Relaxed structures: TaNi2Al3

Films of TaNi2Al3 with (110) faces were cut to different thicknesses. Each has the bulk's composition, and bare surfaces. Indices refer to the conventional cell of the ordered crystal (P4/mmm). The in-plane lattice was held at the bulk's, and all atoms relaxed.

The (110) surface of TaNi2Al3 (P4/mmm), 4.0 Å film, relaxed in r2SCAN:
12
Lattice="9.734 0 0 0 4.0475 0 0 0 15.0177" pbc="T T F"
Al 4.867 0 6.392
Al 2.093 0 6.501
Al 7.641 0 6.501
Ni 3.493 2.024 6.55
Ni 6.241 2.024 6.55
Ta 0 2.024 6.628
Ta 0 0 8.39
Ni 3.493 0 8.468
Ni 6.241 0 8.468
Al 2.093 2.024 8.516
Al 7.641 2.024 8.516
Al 4.867 2.024 8.626

The (110) surface of TaNi2Al3 (P4/mmm), 4.0 Å film, relaxed in PBEsol:
12
Lattice="9.7418 0 0 0 4.035 0 0 0 15.0177" pbc="T T F"
Al 4.871 0 6.38
Al 2.081 0 6.492
Al 7.661 0 6.492
Ta 0 2.017 6.632
Ni 3.495 2.017 6.562
Ni 6.247 2.017 6.562
Ta 0 0 8.385
Ni 3.495 0 8.456
Ni 6.247 0 8.456
Al 2.081 2.017 8.526
Al 7.661 2.017 8.526
Al 4.871 2.017 8.638

The (110) surface of TaNi2Al3 (P4/mmm), 6.1 Å film, relaxed in r2SCAN:
18
Lattice="9.734 0 0 0 4.0475 0 0 0 17.0354" pbc="T T F"
Al 4.867 0 6.371
Al 2.042 0 6.465
Al 7.692 0 6.465
Ta 0 2.024 6.585
Ni 3.464 2.024 6.592
Ni 6.27 2.024 6.592
Ta 0 0 8.518
Ni 3.47 0 8.518
Ni 6.264 0 8.518
Al 2.023 2.024 8.518
Al 4.867 2.024 8.518
Al 7.711 2.024 8.518
Ni 3.464 2.024 10.444
Ni 6.27 2.024 10.444
Ta 0 2.024 10.45
Al 2.042 0 10.57
Al 7.692 0 10.57
Al 4.867 0 10.665

The (110) surface of TaNi2Al3 (P4/mmm), 6.1 Å film, relaxed in PBEsol:
18
Lattice="9.7418 0 0 0 4.035 0 0 0 17.0354" pbc="T T F"
Al 4.871 0 6.376
Al 2.034 0 6.463
Al 7.708 0 6.463
Ta 0 2.017 6.6
Ni 3.46 2.017 6.597
Ni 6.281 2.017 6.597
Ta 0 0 8.518
Ni 3.468 0 8.518
Ni 6.273 0 8.518
Al 2.021 2.017 8.518
Al 4.871 2.017 8.518
Al 7.721 2.017 8.518
Ta 0 2.017 10.435
Ni 3.46 2.017 10.438
Ni 6.281 2.017 10.438
Al 2.034 0 10.573
Al 7.708 0 10.573
Al 4.871 0 10.66

The (110) surface of TaNi2Al3 (P4/mmm), 8.1 Å film, relaxed in r2SCAN:
24
Lattice="9.734 0 0 0 4.0475 0 0 0 19.053" pbc="T T F"
Al 2.049 0 6.424
Al 4.867 0 6.426
Al 7.685 0 6.424
Ta 0 2.024 6.58
Ni 3.443 2.024 6.592
Ni 6.291 2.024 6.592
Ta 0 0 8.475
Ni 3.427 0 8.544
Ni 6.307 0 8.544
Al 2.013 2.024 8.504
Al 4.867 2.024 8.504
Al 7.721 2.024 8.504
Al 2.013 0 10.549
Al 4.867 0 10.549
Al 7.721 0 10.549
Ni 3.427 2.024 10.509
Ni 6.307 2.024 10.509
Ta 0 2.024 10.578
Ta 0 0 12.473
Ni 3.443 0 12.461
Ni 6.291 0 12.461
Al 2.049 2.024 12.629
Al 4.867 2.024 12.627
Al 7.685 2.024 12.629

The (110) surface of TaNi2Al3 (P4/mmm), 8.1 Å film, relaxed in PBEsol:
24
Lattice="9.7418 0 0 0 4.035 0 0 0 19.053" pbc="T T F"
Al 2.04 0 6.428
Al 4.871 0 6.424
Al 7.701 0 6.428
Ta 0 2.017 6.603
Ni 3.441 2.017 6.599
Ni 6.301 2.017 6.599
Ta 0 0 8.482
Ni 3.43 0 8.543
Ni 6.312 0 8.543
Al 2.011 2.017 8.511
Al 4.871 2.017 8.507
Al 7.73 2.017 8.511
Al 2.011 0 10.542
Al 4.871 0 10.546
Al 7.73 0 10.542
Ni 3.43 2.017 10.51
Ni 6.312 2.017 10.51
Ta 0 2.017 10.571
Ta 0 0 12.45
Ni 3.441 0 12.454
Ni 6.301 0 12.454
Al 2.04 2.017 12.625
Al 4.871 2.017 12.629
Al 7.701 2.017 12.625
